Relaxed structures: In2SeS

In In2SeS at 6 GPa, every In atom was replaced by Al or Ga. Each began in the structure of In2SeS, and the atoms and the lattice relaxed at 6 GPa within its symmetry.

Al2SeS (R3m), at 6 GPa, relaxed in PBE+D3(BJ) (GPAW):
{"group": "R3m", "cell": {"a": 3.536, "c": 22.478}, "sites": [["Al", "3a", 0, 0, 0.0018], ["Al", "3a", 0, 0, 0.8901], ["S", "3a", 0, 0, 0.3818], ["Se", "3a", 0, 0, 0.1686]]}

Ga2SeS (R3m), at 6 GPa, relaxed in PBE+D3(BJ) (GPAW):
{"group": "R3m", "cell": {"a": 3.593, "c": 21.998}, "sites": [["Ga", "3a", 0, 0, 0.1088], ["Ga", "3a", 0, 0, 0.9999], ["S", "3a", 0, 0, 0.6174], ["Se", "3a", 0, 0, 0.8315]]}
